Relaxed structures: ScNbO4

In ScNbO4, every Sc atom was replaced by V, La or Lu. Each began in the structure of ScNbO4, and the atoms and the lattice relaxed within its symmetry.

VNbO4 (P-4m2), held on the lattice of ScNbO4, spin-polarized, relaxed in PBEsol (VASP):
{"group": "P-4m2", "cell": {"a": 3.482, "c": 5.159}, "sites": [["Nb", "1a", 0, 0, 0], ["O", "2g", 0, 0.5, 0.3141], ["O", "2g", 0, 0.5, 0.8255], ["V", "1c", 0.5, 0.5, 0.5]]}
